Relaxed structures: MnFe2Ni9

In MnFe2Ni9, every Ni atom was replaced by Co or Pt. Each began in the structure of MnFe2Ni9, and the atoms and the lattice relaxed within its symmetry.

MnFe2Pt9 (P4/mmm), held on the lattice of MnFe2Ni9, spin-polarized, relaxed in PBE (VASP):
{"group": "P4/mmm", "cell": {"a": 3.553, "c": 10.647}, "sites": [["Fe", "2g", 0, 0, 0.1662], ["Mn", "1b", 0, 0, 0.5], ["Pt", "1d", 0.5, 0.5, 0.5], ["Pt", "2f", 0, 0.5, 0], ["Pt", "2h", 0.5, 0.5, 0.1661], ["Pt", "4i", 0, 0.5, 0.3325]]}
